Gd2Ru3Rh2B4 (Pbam)

The starting structure is that of Sc2Ru5B4 (Pbam), with Sc replaced by Gd, and the Ru on one of its sites replaced by Rh.

VASP relaxed the atoms and the lattice in PBE+U, with PBE PAW potentials (B, Ru_pv, Rh_pv, Gd), a 520 eV cutoff, Gaussian smearing of 0.1 eV, U = 6 eV on Gd f and 3×3×9 k-points along the computed cell's own vectors. The spins are collinear and spin–orbit coupling is left out, so no moment has an orbital part. An atom's moment is the part within a sphere round it, so the atoms' moments needn't add up to the cell's. In a test, a search of spin orders like the one below ended with antiparallel spins for three in four known antiferromagnets, and with parallel ones for seven in eight ferromagnets.

Computing times, on virtual CPUs of a shared server
Method | k-points | Work | Runs | Total CPU time
PBE+U (VASP) | 3×3×9 | 1 cell of 22 atoms, relaxed | 7 | 12 h
A total includes any relaxation, mostly from another method's geometry, and further runs for band edges, spin states, other properties or references, whose cells and meshes can differ.

The PBE+U formation energy is against the pure elements, each relaxed by the same method, and has no fitted corrections. In a test on known compounds, such values lay typically 0.05 eV per atom from measured enthalpies, and over 0.18 in one case of ten. It doesn't show whether the crystal is stable against other compounds.

Net spin moment of the 22-atom cell: PBE+U gives 28.02 μB
Formation energy: PBE+U gives −0.396 eV/atom
Volume: PBE+U gives 12.96 Å³ per atom

In PBE+U the state given has parallel spins, and no gap or one of under 0.1 eV. Its spins started with sizes of 7 μB on Gd. The crystal was first relaxed from a start with parallel spins, and two other patterns of signs were then tried at that geometry. The first state is the one given. The nearest other had antiparallel spins that cancel, and lay 2 meV per atom of Gd above it. So small a difference leaves the true order open. The relaxation kept the symmetry of the atoms and their starting spins. Any distortions of under 0.02 Å were then averaged out.

The crystal is orthorhombic (Pbam). Its 22-atom cell in JSON:
{"lattice_angstrom": [[9.1347, 0.0, 0.0], [0.0, 10.0726, 0.0], [0.0, 0.0, 3.0984]], "species": ["B", "B", "B", "B", "B", "B", "B", "B", "Ru", "Ru", "Ru", "Ru", "Ru", "Ru", "Rh", "Rh", "Rh", "Rh", "Gd", "Gd", "Gd", "Gd"], "fractional": [[0.4873, 0.0846, 0.5], [0.5127, 0.9154, 0.5], [0.3631, 0.3948, 0.5], [0.6369, 0.6052, 0.5], [0.1369, 0.8948, 0.5], [0.8631, 0.1052, 0.5], [0.9873, 0.4154, 0.5], [0.0127, 0.5846, 0.5], [0.5, 0.5, 0.0], [0.9266, 0.2702, 0.0], [0.0734, 0.7298, 0.0], [0.0, 0.0, 0.0], [0.4266, 0.2298, 0.0], [0.5734, 0.7702, 0.0], [0.1944, 0.4376, 0.0], [0.8056, 0.5624, 0.0], [0.3056, 0.9376, 0.0], [0.6944, 0.0624, 0.0], [0.3244, 0.6767, 0.5], [0.6756, 0.3233, 0.5], [0.1756, 0.1767, 0.5], [0.8244, 0.8233, 0.5]]}

Spin moments in μB, in the same order of atoms:
PBE+U: 0.00 0.00 0.00 0.00 0.00 0.00 0.00 0.00 −0.06 −0.07 −0.07 −0.06 −0.07 −0.07 −0.05 −0.05 −0.05 −0.05 6.89 6.89 6.89 6.89